Relaxed structures: NaOH

The crystal structure of NaOH was changed from Cmcm to Pbcm, P4/nmm or P21/m. The composition was held, and the atoms and the lattice relaxed within each structure's symmetry.

NaOH (Cmcm), started as Cmcm, unstable to distortion according to a learned potential, relaxed in PBE (GPAW) (doubtful):
{"group": "Cmcm", "cell": {"a": 3.435, "b": 11.556, "c": 3.42}, "sites": [["H", "4c", 0, 0.449, 0.25], ["Na", "4c", 0, 0.1631, 0.25], ["O", "4c", 0, 0.3649, 0.25]]}

NaOH (Cmcm), started as Cmcm, unstable to distortion according to a learned potential, relaxed in PBEsol (VASP):
{"group": "Cmcm", "cell": {"a": 3.408, "b": 10.817, "c": 3.371}, "sites": [["H", "4c", 0, 0.4621, 0.25], ["Na", "4c", 0, 0.1591, 0.25], ["O", "4c", 0, 0.3717, 0.25]]}

NaOH (Cmcm), started as Cmcm, unstable to distortion according to a learned potential, relaxed in r2SCAN (VASP):
{"group": "Cmcm", "cell": {"a": 3.371, "b": 10.946, "c": 3.363}, "sites": [["H", "4c", 0, 0.4571, 0.25], ["Na", "4c", 0, 0.1607, 0.25], ["O", "4c", 0, 0.3689, 0.25]]}

NaOH (Pbcm), relaxed in PBE (GPAW):
{"group": "Pbcm", "cell": {"a": 3.2, "b": 6.041, "c": 6.262}, "sites": [["H", "4d", 0.4589, 0.0163, 0.25], ["Na", "4c", 0.1552, 0.75, 0], ["O", "4d", 0.2867, 0.0728, 0.75]]}

NaOH (Pbcm), relaxed in PBEsol+D3 (SIESTA):
{"group": "Pbcm", "cell": {"a": 3.087, "b": 5.753, "c": 6.119}, "sites": [["H", "4d", 0.4442, 0.0269, 0.25], ["Na", "4c", 0.1629, 0.75, 0], ["O", "4d", 0.2974, 0.0741, 0.75]]}

NaOH (P4/nmm), relaxed in PBE (GPAW):
{"group": "P4/nmm", "origin": 2, "cell": {"a": 4.365, "c": 4.666}, "sites": [["H", "2c", 0.25, 0.25, 0.3912], ["Na", "2a", 0.25, 0.75, 0], ["O", "2c", 0.25, 0.25, 0.1831]]}
